Relaxed structures: Rb2SnZn2Te4

Films of Rb2SnZn2Te4 with (010) faces were cut to different thicknesses. Each has the bulk's composition, and bare surfaces. Indices refer to the conventional cell of the ordered crystal (C2/m). The in-plane lattice was held at the bulk's, and all atoms relaxed.

Rb2SnZn2Te4 (C2/m), relaxed in PBEsol:
{"group": "C2/m", "cell": {"a": 16.636, "b": 4.443, "c": 8.542, "beta": 109.55}, "sites": [["Rb", "4i", 0.1299, 0, 0.5507], ["Sn", "2a", 0, 0, 0], ["Te", "4i", 0.02, 0.5, 0.7536], ["Te", "4i", 0.2027, 0, 0.1678], ["Zn", "4i", 0.1708, 0.5, 0.9737]]}

The (010) surface of Rb2SnZn2Te4 (C2/m), 4.4 Å film, relaxed in HSE06:
18
Lattice="16.2485 -0.0012 0 -1.6237 8.5627 0 0 0 15.2212" pbc="T T F"
Rb 10.299 0.898 6.452
Te 3.951 3.973 6.497
Sn 7.312 4.281 6.47
Te 10.674 4.589 6.497
Rb 4.326 7.663 6.452
Te -0.225 2.173 6.885
Te 14.85 6.388 6.885
Zn 2.288 2.034 7.069
Zn 12.337 6.527 7.069
Zn 5.025 2.247 8.152
Zn 9.6 6.315 8.152
Te 7.537 2.108 8.336
Te 7.087 6.454 8.336
Te 3.361 0.308 8.724
Te 11.264 8.253 8.724
Sn 0 0 8.751
Rb 13.262 3.381 8.77
Rb 1.363 5.18 8.77

The (010) surface of Rb2SnZn2Te4 (C2/m), 4.4 Å film, relaxed in PBEsol:
18
Lattice="15.9562 0.0016 0 -1.5929 8.3923 0 0 0 15.2212" pbc="T T F"
Rb 10.139 0.856 6.442
Te 3.893 3.902 6.448
Te 10.47 4.492 6.448
Rb 4.224 7.538 6.442
Sn 7.182 4.197 6.475
Te -0.237 2.176 6.879
Te 14.6 6.218 6.879
Zn 2.251 1.995 7.106
Zn 12.112 6.399 7.106
Zn 4.931 2.202 8.115
Zn 9.433 6.191 8.115
Te 7.418 2.021 8.343
Te 6.945 6.373 8.343
Sn 0 0 8.746
Te 3.289 0.295 8.773
Rb 12.999 3.343 8.779
Rb 1.364 5.051 8.779
Te 11.075 8.099 8.773

The (010) surface of Rb2SnZn2Te4 (C2/m), 4.4 Å film, relaxed in r2SCAN:
18
Lattice="16.185 0.0394 0 -1.5959 8.5413 0 0 0 15.2212" pbc="T T F"
Rb 10.288 0.919 6.389
Sn 7.295 4.29 6.433
Rb 4.301 7.661 6.389
Te 3.926 3.966 6.462
Te 10.664 4.615 6.462
Te -0.213 2.187 6.927
Te 14.802 6.393 6.927
Zn 2.288 2.045 7.124
Zn 12.301 6.536 7.124
Zn 5.006 2.246 8.098
Zn 9.583 6.335 8.098
Te 7.508 2.103 8.294
Te 7.082 6.478 8.294
Sn 0 0 8.788
Te 3.369 0.325 8.759
Rb 13.192 3.41 8.832
Rb 1.397 5.17 8.832
Te 11.22 8.256 8.759

The (010) surface of Rb2SnZn2Te4 (C2/m), 6.7 Å film, relaxed in HSE06:
27
Lattice="16.2485 -0.0012 0 -1.6237 8.5627 0 0 0 17.4424" pbc="T T F"
Rb 13.665 0.607 5.274
Rb 0.96 7.955 5.274
Te 0.271 2.241 6.304
Te 14.354 6.32 6.304
Te 10.655 3.963 6.416
Te 3.97 4.598 6.416
Sn 7.312 4.281 6.632
Zn 2.638 2.508 7.156
Zn 11.987 6.054 7.156
Sn 0 0 8.721
Te 3.405 0.521 8.721
Te 7.356 2.214 8.721
Zn 9.742 3.329 8.721
Rb 13.828 3.252 8.721
Zn 4.883 5.232 8.721
Rb 0.797 5.309 8.721
Te 7.269 6.347 8.721
Te 11.22 8.041 8.721
Zn 2.638 2.508 10.286
Zn 11.987 6.054 10.286
Sn 7.312 4.281 10.81
Te 10.655 3.963 11.026
Te 3.97 4.598 11.026
Te 0.271 2.241 11.139
Te 14.354 6.32 11.139
Rb 13.665 0.607 12.168
Rb 0.96 7.955 12.168

The (010) surface of Rb2SnZn2Te4 (C2/m), 6.7 Å film, relaxed in PBEsol:
27
Lattice="15.9562 0.0016 0 -1.5929 8.3923 0 0 0 17.4424" pbc="T T F"
Rb 13.389 0.565 5.343
Rb 0.975 7.829 5.343
Te 0.257 2.218 6.333
Te 14.106 6.175 6.333
Te 10.471 3.844 6.451
Te 3.892 4.549 6.451
Sn 7.182 4.197 6.658
Zn 2.588 2.484 7.231
Zn 11.775 5.91 7.231
Sn 0 0 8.721
Te 3.391 0.486 8.721
Te 7.15 2.102 8.721
Zn 9.51 3.216 8.721
Rb 13.569 3.172 8.721
Rb 0.795 5.222 8.721
Zn 4.853 5.178 8.721
Te 7.213 6.291 8.721
Te 10.972 7.907 8.721
Zn 2.588 2.484 10.211
Zn 11.775 5.91 10.211
Sn 7.182 4.197 10.784
Te 10.471 3.844 10.992
Te 3.892 4.549 10.992
Te 0.257 2.218 11.109
Te 14.106 6.175 11.109
Rb 13.389 0.565 12.1
Rb 0.975 7.829 12.1

The (010) surface of Rb2SnZn2Te4 (C2/m), 6.7 Å film, relaxed in r2SCAN:
27
Lattice="16.185 0.0394 0 -1.5959 8.5413 0 0 0 17.4424" pbc="T T F"
Rb 13.557 0.653 5.299
Rb 1.033 7.928 5.299
Te 0.275 2.241 6.299
Te 14.314 6.34 6.299
Te 10.651 3.987 6.437
Te 3.938 4.593 6.437
Sn 7.295 4.29 6.644
Zn 2.616 2.508 7.187
Zn 11.974 6.073 7.187
Sn 0 0 8.721
Te 3.42 0.526 8.721
Te 7.366 2.2 8.721
Zn 9.727 3.331 8.721
Rb 13.785 3.279 8.721
Zn 4.862 5.249 8.721
Rb 0.804 5.302 8.721
Te 7.223 6.381 8.721
Te 11.169 8.055 8.721
Zn 2.616 2.508 10.255
Zn 11.974 6.073 10.255
Sn 7.295 4.29 10.798
Te 10.651 3.987 11.005
Te 3.938 4.593 11.005
Te 0.275 2.241 11.144
Te 14.314 6.34 11.144
Rb 13.557 0.653 12.143
Rb 1.033 7.928 12.143

The (010) surface of Rb2SnZn2Te4 (C2/m), 8.9 Å film, relaxed in HSE06:
36
Lattice="16.2485 -0.0012 0 -1.6237 8.5627 0 0 0 19.6636" pbc="T T F"
Te -0.097 2.201 6.312
Te 14.722 6.36 6.312
Rb 10.379 0.742 6.431
Rb 4.246 7.82 6.431
Te 4.036 4.15 6.585
Sn 7.312 4.281 6.555
Te 10.589 4.411 6.585
Zn 2.337 2.23 6.889
Zn 12.287 6.331 6.889
Sn 0 0 8.227
Te 7.403 2.016 8.362
Te 7.222 6.546 8.362
Rb 13.621 3.395 8.643
Rb 1.003 5.166 8.643
Te 3.251 0.419 8.656
Zn 4.895 2.759 8.693
Zn 9.73 5.802 8.693
Te 11.374 8.143 8.656
Rb 9.94 0.884 11.021
Zn 2.417 1.522 10.971
Te 4.061 3.862 11.008
Te 10.564 4.699 11.008
Zn 12.208 7.04 10.971
Rb 4.685 7.677 11.021
Te -0.09 2.265 11.302
Te 14.715 6.296 11.302
Sn 7.312 4.281 11.437
Zn 4.975 2.05 12.775
Zn 9.65 6.511 12.775
Sn 0 0 13.109
Te 3.277 0.13 13.078
Te 11.348 8.431 13.078
Rb 13.182 3.538 13.233
Rb 1.443 5.024 13.233
Te 7.409 2.08 13.352
Te 7.216 6.482 13.352

The (010) surface of Rb2SnZn2Te4 (C2/m), 8.9 Å film, relaxed in PBEsol:
36
Lattice="15.9562 0.0016 0 -1.5929 8.3923 0 0 0 19.6636" pbc="T T F"
Te -0.136 2.183 6.432
Te 14.499 6.211 6.432
Rb 10.227 0.728 6.47
Te 3.974 4.013 6.548
Te 10.389 4.381 6.548
Rb 4.136 7.665 6.47
Sn 7.182 4.197 6.603
Zn 2.284 2.132 6.972
Zn 12.08 6.262 6.972
Sn 0 0 8.385
Te 7.305 1.941 8.423
Te 7.058 6.453 8.423
Te 3.188 0.359 8.74
Zn 4.799 2.659 8.662
Rb 13.328 3.401 8.699
Rb 1.035 4.992 8.699
Zn 9.564 5.735 8.662
Te 11.176 8.035 8.74
Te 3.994 3.838 10.923
Te 10.369 4.556 10.923
Rb 9.81 0.797 10.965
Zn 2.382 1.538 11.002
Zn 11.981 6.855 11.002
Rb 4.554 7.597 10.965
Te -0.124 2.256 11.241
Te 14.487 6.138 11.241
Sn 7.182 4.197 11.279
Zn 4.898 2.065 12.691
Zn 9.465 6.329 12.691
Sn 0 0 13.061
Te 3.208 0.184 13.116
Te 11.155 8.21 13.116
Te 7.317 2.014 13.232
Rb 12.911 3.47 13.194
Rb 1.452 4.924 13.194
Te 7.046 6.38 13.232

The (010) surface of Rb2SnZn2Te4 (C2/m), 8.9 Å film, relaxed in r2SCAN:
36
Lattice="16.185 0.0394 0 -1.5959 8.5413 0 0 0 19.6636" pbc="T T F"
Te -0.087 2.212 6.341
Te 14.676 6.369 6.341
Rb 10.373 0.765 6.389
Rb 4.216 7.815 6.389
Sn 7.295 4.29 6.539
Te 4.014 4.132 6.573
Te 10.575 4.449 6.573
Zn 2.333 2.22 6.936
Zn 12.256 6.36 6.936
Sn 0 0 8.25
Te 7.379 2.014 8.343
Te 7.21 6.566 8.343
Te 3.242 0.414 8.69
Zn 4.88 2.751 8.674
Rb 13.566 3.447 8.7
Rb 1.023 5.133 8.7
Zn 9.709 5.83 8.674
Te 11.347 8.167 8.69
Rb 9.913 0.882 10.964
Zn 2.414 1.54 10.989
Te 4.052 3.876 10.973
Te 10.537 4.704 10.973
Zn 12.175 7.041 10.989
Rb 4.676 7.698 10.964
Te -0.085 2.276 11.321
Te 14.674 6.305 11.321
Sn 7.295 4.29 11.413
Zn 4.962 2.07 12.728
Zn 9.628 6.511 12.728
Sn 0 0 13.125
Te 3.281 0.159 13.09
Te 11.308 8.422 13.09
Te 7.381 2.079 13.323
Rb 13.106 3.564 13.275
Rb 1.483 5.016 13.275
Te 7.208 6.502 13.323
